Relaxed structures: MnFe2B4

In MnFe2B4, every Fe atom was replaced by V, Co or Cu. Each began in the structure of MnFe2B4, and the atoms and the lattice relaxed within its symmetry.

MnFe2B4 (Immm), spin-polarized, relaxed in LDA (our DFT code) (doubtful):
{"group": "Immm", "cell": {"a": 2.85, "b": 2.919, "c": 12.257}, "sites": [["B", "4i", 0, 0, 0.431], ["B", "4j", 0, 0.5, 0.3512], ["Fe", "4j", 0, 0.5, 0.1823], ["Mn", "2a", 0, 0, 0]]}

MnFe2B4 (Immm), spin-polarized, relaxed in r2SCAN+rVV10 (our DFT code) (doubtful):
{"group": "Immm", "cell": {"a": 2.919, "b": 2.931, "c": 12.773}, "sites": [["B", "4i", 0, 0, 0.4332], ["B", "4j", 0, 0.5, 0.3588], ["Fe", "4j", 0, 0.5, 0.188], ["Mn", "2a", 0, 0, 0]]}

MnV2B4 (Immm), spin-polarized, relaxed in LDA (our DFT code):
{"group": "Immm", "cell": {"a": 2.924, "b": 2.956, "c": 12.92}, "sites": [["B", "4i", 0, 0, 0.4354], ["B", "4j", 0, 0.5, 0.1367], ["Mn", "2a", 0, 0, 0], ["V", "4j", 0, 0.5, 0.3126]]}

MnV2B4 (Immm), spin-polarized, relaxed in r2SCAN+rVV10 (our DFT code) (doubtful):
{"group": "Immm", "cell": {"a": 2.957, "b": 3.027, "c": 13.092}, "sites": [["B", "4i", 0, 0, 0.4354], ["B", "4j", 0, 0.5, 0.1376], ["Mn", "2a", 0, 0, 0], ["V", "4j", 0, 0.5, 0.3127]]}

MnCo2B4 (Immm), spin-polarized, relaxed in LDA (our DFT code):
{"group": "Immm", "cell": {"a": 2.873, "b": 2.928, "c": 12.096}, "sites": [["B", "4i", 0, 0, 0.4301], ["B", "4j", 0, 0.5, 0.3512], ["Co", "4j", 0, 0.5, 0.1846], ["Mn", "2a", 0, 0, 0]]}

MnCo2B4 (Immm), spin-polarized, relaxed in r2SCAN+rVV10 (our DFT code):
{"group": "Immm", "cell": {"a": 2.926, "b": 2.95, "c": 12.248}, "sites": [["B", "4i", 0, 0, 0.43], ["B", "4j", 0, 0.5, 0.351], ["Co", "4j", 0, 0.5, 0.1856], ["Mn", "2a", 0, 0, 0]]}

MnCu2B4 (Immm), spin-polarized, relaxed in LDA (our DFT code):
{"group": "Immm", "cell": {"a": 2.954, "b": 2.96, "c": 12.665}, "sites": [["B", "4i", 0, 0, 0.4324], ["B", "4j", 0, 0.5, 0.1315], ["Cu", "4j", 0, 0.5, 0.3064], ["Mn", "2a", 0, 0, 0]]}

MnCu2B4 (Immm), spin-polarized, relaxed in r2SCAN+rVV10 (our DFT code) (doubtful):
{"group": "Immm", "cell": {"a": 3.002, "b": 3.148, "c": 12.629}, "sites": [["B", "4i", 0, 0, 0.4299], ["B", "4j", 0, 0.5, 0.1311], ["Cu", "4j", 0, 0.5, 0.3065], ["Mn", "2a", 0, 0, 0]]}

MnV2B4 (Immm), held on the lattice of MnFe2B4, spin-polarized, relaxed in PBEsol (VASP):
{"group": "Immm", "cell": {"a": 2.868, "b": 2.933, "c": 12.583}, "sites": [["B", "4i", 0, 0, 0.4351], ["B", "4j", 0, 0.5, 0.3635], ["Mn", "2a", 0, 0, 0], ["V", "4j", 0, 0.5, 0.1882]]}

MnV2B4 (Immm), held on the lattice of MnFe2B4, spin-polarized, relaxed in LDA (our DFT code):
{"group": "Immm", "cell": {"a": 2.849, "b": 2.919, "c": 12.258}, "sites": [["B", "4i", 0, 0, 0.4348], ["B", "4j", 0, 0.5, 0.364], ["Mn", "2a", 0, 0, 0], ["V", "4j", 0, 0.5, 0.1878]]}

MnV2B4 (Immm), held on the lattice of MnFe2B4, spin-polarized, relaxed in r2SCAN+rVV10 (our DFT code):
{"group": "Immm", "cell": {"a": 2.919, "b": 2.931, "c": 12.774}, "sites": [["B", "4i", 0, 0, 0.4355], ["B", "4j", 0, 0.5, 0.3633], ["Mn", "2a", 0, 0, 0], ["V", "4j", 0, 0.5, 0.1881]]}
